Relaxed structures: TaNbCN

In TaNbCN, one Ta atom in 12 (next to 6 C) was replaced by Sb or Pb. All runs used one cell of 48 atoms, in which the atoms and the lattice relaxed.

TaNbCN (P3m1), relaxed in r2SCAN:
{"group": "P3m1", "cell": {"a": 3.026, "c": 16.457}, "sites": [["C", "1a", 0, 0, 0.1659], ["C", "1a", 0, 0, 0.6661], ["C", "1a", 0, 0, 0.834], ["N", "1a", 0, 0, 0.0008], ["N", "1a", 0, 0, 0.3356], ["N", "1a", 0, 0, 0.4977], ["Nb", "1c", "2/3", "1/3", 0.2474], ["Nb", "1c", "2/3", "1/3", 0.5871], ["Nb", "1c", "2/3", "1/3", 0.9137], ["Ta", "1b", "1/3", "2/3", 0.085], ["Ta", "1b", "1/3", "2/3", 0.4168], ["Ta", "1b", "1/3", "2/3", 0.75]]}

TaNbCN (P3m1), relaxed in PBEsol:
{"group": "P3m1", "cell": {"a": 3.012, "c": 16.312}, "sites": [["C", "1a", 0, 0, 0.1658], ["C", "1a", 0, 0, 0.3342], ["C", "1a", 0, 0, 0.8338], ["N", "1a", 0, 0, 0.5023], ["N", "1a", 0, 0, 0.6645], ["N", "1a", 0, 0, 0.9994], ["Nb", "1c", "2/3", "1/3", 0.0858], ["Nb", "1c", "2/3", "1/3", 0.4136], ["Nb", "1c", "2/3", "1/3", 0.7522], ["Ta", "1b", "1/3", "2/3", 0.2501], ["Ta", "1b", "1/3", "2/3", 0.5833], ["Ta", "1b", "1/3", "2/3", 0.9152]]}

TaNbCN (P3m1), relaxed in r2SCAN+rVV10:
{"group": "P3m1", "cell": {"a": 3.02, "c": 16.43}, "sites": [["C", "1a", 0, 0, 0.166], ["C", "1a", 0, 0, 0.666], ["C", "1a", 0, 0, 0.834], ["N", "1a", 0, 0, 0.0008], ["N", "1a", 0, 0, 0.3356], ["N", "1a", 0, 0, 0.4977], ["Nb", "1c", "2/3", "1/3", 0.2475], ["Nb", "1c", "2/3", "1/3", 0.5869], ["Nb", "1c", "2/3", "1/3", 0.9138], ["Ta", "1b", "1/3", "2/3", 0.0849], ["Ta", "1b", "1/3", "2/3", 0.4168], ["Ta", "1b", "1/3", "2/3", 0.75]]}

TaNbCN (P3m1), relaxed in HSE06:
{"group": "P3m1", "cell": {"a": 3.014, "c": 16.355}, "sites": [["C", "1a", 0, 0, 0.1657], ["C", "1a", 0, 0, 0.3342], ["C", "1a", 0, 0, 0.8338], ["N", "1a", 0, 0, 0.502], ["N", "1a", 0, 0, 0.6648], ["N", "1a", 0, 0, 0.9995], ["Nb", "1c", "2/3", "1/3", 0.0862], ["Nb", "1c", "2/3", "1/3", 0.413], ["Nb", "1c", "2/3", "1/3", 0.7525], ["Ta", "1b", "1/3", "2/3", 0.2501], ["Ta", "1b", "1/3", "2/3", 0.5832], ["Ta", "1b", "1/3", "2/3", 0.9151]]}

Sb substituting for Ta (next to 6 C) in TaNbCN (P3m1), 1 in 12, relaxed in r2SCAN:
{"group": "P3m1", "cell": {"a": 6.067, "c": 16.538}, "sites": [["C", "1b", "1/3", "2/3", 0.1663], ["C", "1b", "1/3", "2/3", 0.667], ["C", "1b", "1/3", "2/3", 0.8323], ["C", "3d", 0.3336, 0.1668, 0.1664], ["C", "3d", 0.3406, 0.1703, 0.6622], ["C", "3d", 0.3426, 0.1713, 0.8375], ["N", "1b", "1/3", "2/3", 0.0015], ["N", "1b", "1/3", "2/3", 0.3352], ["N", "1b", "1/3", "2/3", 0.4969], ["N", "3d", 0.3308, 0.1654, 0.0022], ["N", "3d", 0.3311, 0.1656, 0.4962], ["N", "3d", 0.3334, 0.1667, 0.335], ["Nb", "1c", "2/3", "1/3", 0.2475], ["Nb", "1c", "2/3", "1/3", 0.582], ["Nb", "1c", "2/3", "1/3", 0.9192], ["Nb", "3d", 0.1664, 0.3329, 0.2473], ["Nb", "3d", 0.1678, 0.3356, 0.5851], ["Nb", "3d", 0.1683, 0.3367, 0.9161], ["Sb", "1a", 0, 0, 0.7542], ["Ta", "1a", 0, 0, 0.0858], ["Ta", "1a", 0, 0, 0.4158], ["Ta", "3d", 0, 0.5, 0.4158], ["Ta", "3d", 0.5002, 0.0004, 0.0858], ["Ta", "3d", 0.5047, 0.0095, 0.7491]]}

Sb substituting for Ta (next to 6 C) in TaNbCN (P3m1), 1 in 12, relaxed in PBEsol:
{"group": "P3m1", "cell": {"a": 6.044, "c": 16.385}, "sites": [["C", "1b", "1/3", "2/3", 0.1665], ["C", "1b", "1/3", "2/3", 0.6666], ["C", "1b", "1/3", "2/3", 0.8328], ["C", "3d", 0.3337, 0.1668, 0.1667], ["C", "3d", 0.3414, 0.1707, 0.6617], ["C", "3d", 0.3435, 0.1717, 0.8381], ["N", "1b", "1/3", "2/3", 0.0012], ["N", "1b", "1/3", "2/3", 0.3352], ["N", "1b", "1/3", "2/3", 0.4969], ["N", "3d", 0.3304, 0.1652, 0.0021], ["N", "3d", 0.3309, 0.1654, 0.4962], ["N", "3d", 0.3335, 0.1668, 0.335], ["Nb", "1c", "2/3", "1/3", 0.2478], ["Nb", "1c", "2/3", "1/3", 0.5815], ["Nb", "1c", "2/3", "1/3", 0.9196], ["Nb", "3d", 0.1665, 0.333, 0.2477], ["Nb", "3d", 0.1676, 0.3352, 0.5844], ["Nb", "3d", 0.168, 0.3361, 0.9164], ["Sb", "1a", 0, 0, 0.753], ["Ta", "1a", 0, 0, 0.0858], ["Ta", "1a", 0, 0, 0.4157], ["Ta", "3d", 0, 0.5, 0.4158], ["Ta", "3d", 0.5, 0.0001, 0.0856], ["Ta", "3d", 0.5041, 0.0082, 0.7493]]}

Sb substituting for Ta (next to 6 C) in TaNbCN (P3m1), 1 in 12, relaxed in r2SCAN+rVV10:
{"group": "P3m1", "cell": {"a": 6.055, "c": 16.511}, "sites": [["C", "1b", "1/3", "2/3", 0.1663], ["C", "1b", "1/3", "2/3", 0.667], ["C", "1b", "1/3", "2/3", 0.8324], ["C", "3d", 0.3336, 0.1668, 0.1664], ["C", "3d", 0.3401, 0.1701, 0.6623], ["C", "3d", 0.3421, 0.1711, 0.8375], ["N", "1b", "1/3", "2/3", 0.0015], ["N", "1b", "1/3", "2/3", 0.3352], ["N", "1b", "1/3", "2/3", 0.4969], ["N", "3d", 0.3309, 0.1655, 0.0022], ["N", "3d", 0.3311, 0.1656, 0.4963], ["N", "3d", 0.3334, 0.1667, 0.335], ["Nb", "1c", "2/3", "1/3", 0.2475], ["Nb", "1c", "2/3", "1/3", 0.5819], ["Nb", "1c", "2/3", "1/3", 0.9192], ["Nb", "3d", 0.1665, 0.3329, 0.2474], ["Nb", "3d", 0.1678, 0.3356, 0.5849], ["Nb", "3d", 0.1683, 0.3366, 0.9162], ["Sb", "1a", 0, 0, 0.7542], ["Ta", "1a", 0, 0, 0.0858], ["Ta", "1a", 0, 0, 0.4158], ["Ta", "3d", 0.5, 0, 0.4158], ["Ta", "3d", 0.5002, 0.0004, 0.0858], ["Ta", "3d", 0.5045, 0.009, 0.7491]]}

Sb substituting for Ta (next to 6 C) in TaNbCN (P3m1), 1 in 12, relaxed in HSE06:
{"group": "P3m1", "cell": {"a": 6.042, "c": 16.433}, "sites": [["C", "1b", "1/3", "2/3", 0.1665], ["C", "1b", "1/3", "2/3", 0.6667], ["C", "1b", "1/3", "2/3", 0.8323], ["C", "3d", 0.3335, 0.1668, 0.1666], ["C", "3d", 0.339, 0.1695, 0.6623], ["C", "3d", 0.3422, 0.1711, 0.8374], ["N", "1b", "1/3", "2/3", 0.0012], ["N", "1b", "1/3", "2/3", 0.3347], ["N", "1b", "1/3", "2/3", 0.4973], ["N", "3d", 0.3309, 0.1654, 0.0019], ["N", "3d", 0.331, 0.1655, 0.4967], ["N", "3d", 0.3333, 0.1667, 0.3347], ["Nb", "1c", "2/3", "1/3", 0.2475], ["Nb", "1c", "2/3", "1/3", 0.5817], ["Nb", "1c", "2/3", "1/3", 0.9195], ["Nb", "3d", 0.1663, 0.3327, 0.2473], ["Nb", "3d", 0.1682, 0.3364, 0.5851], ["Nb", "3d", 0.1687, 0.3374, 0.9162], ["Sb", "1a", 0, 0, 0.7559], ["Ta", "1a", 0, 0, 0.0857], ["Ta", "1a", 0, 0, 0.4158], ["Ta", "3d", 0.5001, 0.0001, 0.4158], ["Ta", "3d", 0.5003, 0.0007, 0.0858], ["Ta", "3d", 0.505, 0.0101, 0.7485]]}

Pb substituting for Ta (next to 6 C) in TaNbCN (P3m1), 1 in 12, relaxed in r2SCAN:
{"group": "P3m1", "cell": {"a": 6.08, "c": 16.556}, "sites": [["C", "1b", "1/3", "2/3", 0.1664], ["C", "1b", "1/3", "2/3", 0.6673], ["C", "1b", "1/3", "2/3", 0.8326], ["C", "3d", 0.3337, 0.1668, 0.1665], ["C", "3d", 0.3467, 0.1734, 0.6603], ["C", "3d", 0.3486, 0.1743, 0.8397], ["N", "1b", "1/3", "2/3", 0.0019], ["N", "1b", "1/3", "2/3", 0.335], ["N", "1b", "1/3", "2/3", 0.4966], ["N", "3d", 0.3298, 0.1649, 0.003], ["N", "3d", 0.3305, 0.1653, 0.4955], ["N", "3d", 0.3334, 0.1667, 0.3348], ["Nb", "1c", "2/3", "1/3", 0.2474], ["Nb", "1c", "2/3", "1/3", 0.5804], ["Nb", "1c", "2/3", "1/3", 0.9206], ["Nb", "3d", 0.1664, 0.3327, 0.2473], ["Nb", "3d", 0.1687, 0.3374, 0.9163], ["Nb", "3d", 0.1687, 0.3375, 0.5847], ["Pb", "1a", 0, 0, 0.752], ["Ta", "1a", 0, 0, 0.0862], ["Ta", "1a", 0, 0, 0.4155], ["Ta", "3d", 0.0002, 0.5001, 0.4154], ["Ta", "3d", 0.5001, 0.0001, 0.0861], ["Ta", "3d", 0.5062, 0.0125, 0.7497]]}

Pb substituting for Ta (next to 6 C) in TaNbCN (P3m1), 1 in 12, relaxed in PBEsol:
{"group": "P3m1", "cell": {"a": 6.053, "c": 16.405}, "sites": [["C", "1b", "1/3", "2/3", 0.1667], ["C", "1b", "1/3", "2/3", 0.6668], ["C", "1b", "1/3", "2/3", 0.8329], ["C", "3d", 0.3337, 0.1669, 0.1668], ["C", "3d", 0.3466, 0.1733, 0.66], ["C", "3d", 0.3488, 0.1744, 0.84], ["N", "1b", "1/3", "2/3", 0.0016], ["N", "1b", "1/3", "2/3", 0.335], ["N", "1b", "1/3", "2/3", 0.4967], ["N", "3d", 0.3295, 0.1647, 0.0027], ["N", "3d", 0.3302, 0.1651, 0.4956], ["N", "3d", 0.3335, 0.1668, 0.3348], ["Nb", "1c", "2/3", "1/3", 0.2478], ["Nb", "1c", "2/3", "1/3", 0.5799], ["Nb", "1c", "2/3", "1/3", 0.9211], ["Nb", "3d", 0.1664, 0.3329, 0.2477], ["Nb", "3d", 0.1684, 0.3368, 0.584], ["Nb", "3d", 0.1685, 0.3369, 0.9168], ["Pb", "1a", 0, 0, 0.7519], ["Ta", "1a", 0, 0, 0.0862], ["Ta", "1a", 0, 0, 0.4153], ["Ta", "3d", 0.0001, 0.5, 0.0859], ["Ta", "3d", 0.0001, 0.5001, 0.4155], ["Ta", "3d", 0.5053, 0.0106, 0.7496]]}

Pb substituting for Ta (next to 6 C) in TaNbCN (P3m1), 1 in 12, relaxed in r2SCAN+rVV10:
{"group": "P3m1", "cell": {"a": 6.067, "c": 16.525}, "sites": [["C", "1b", "1/3", "2/3", 0.1665], ["C", "1b", "1/3", "2/3", 0.6672], ["C", "1b", "1/3", "2/3", 0.8326], ["C", "3d", 0.3337, 0.1668, 0.1666], ["C", "3d", 0.3465, 0.1733, 0.6604], ["C", "3d", 0.3484, 0.1742, 0.8396], ["N", "1b", "1/3", "2/3", 0.0019], ["N", "1b", "1/3", "2/3", 0.335], ["N", "1b", "1/3", "2/3", 0.4966], ["N", "3d", 0.3298, 0.1649, 0.0029], ["N", "3d", 0.3304, 0.1652, 0.4956], ["N", "3d", 0.3334, 0.1667, 0.3348], ["Nb", "1c", "2/3", "1/3", 0.2475], ["Nb", "1c", "2/3", "1/3", 0.5803], ["Nb", "1c", "2/3", "1/3", 0.9206], ["Nb", "3d", 0.1664, 0.3328, 0.2474], ["Nb", "3d", 0.1687, 0.3373, 0.9164], ["Nb", "3d", 0.1687, 0.3374, 0.5846], ["Pb", "1a", 0, 0, 0.752], ["Ta", "1a", 0, 0, 0.0861], ["Ta", "1a", 0, 0, 0.4154], ["Ta", "3d", 0.0001, 0.5001, 0.4155], ["Ta", "3d", 0.5001, 0.0001, 0.0861], ["Ta", "3d", 0.5061, 0.0121, 0.7496]]}

Pb substituting for Ta (next to 6 C) in TaNbCN (P3m1), 1 in 12, relaxed in HSE06:
{"group": "P3m1", "cell": {"a": 6.053, "c": 16.443}, "sites": [["C", "1b", "1/3", "2/3", 0.1667], ["C", "1b", "1/3", "2/3", 0.667], ["C", "1b", "1/3", "2/3", 0.8328], ["C", "3d", 0.3337, 0.1668, 0.1667], ["C", "3d", 0.345, 0.1725, 0.6608], ["C", "3d", 0.3475, 0.1738, 0.8394], ["N", "1b", "1/3", "2/3", 0.0015], ["N", "1b", "1/3", "2/3", 0.3345], ["N", "1b", "1/3", "2/3", 0.4972], ["N", "3d", 0.3299, 0.1649, 0.0025], ["N", "3d", 0.3307, 0.1654, 0.4962], ["N", "3d", 0.3331, 0.1666, 0.3345], ["Nb", "1c", "2/3", "1/3", 0.2475], ["Nb", "1c", "2/3", "1/3", 0.5804], ["Nb", "1c", "2/3", "1/3", 0.9204], ["Nb", "3d", 0.1663, 0.3327, 0.2473], ["Nb", "3d", 0.1688, 0.3376, 0.9162], ["Nb", "3d", 0.1692, 0.3384, 0.585], ["Pb", "1a", 0, 0, 0.7526], ["Ta", "1a", 0, 0, 0.0859], ["Ta", "1a", 0, 0, 0.4156], ["Ta", "3d", 0.5, 0, 0.086], ["Ta", "3d", 0.5, 0.0001, 0.4154], ["Ta", "3d", 0.5062, 0.0125, 0.7494]]}
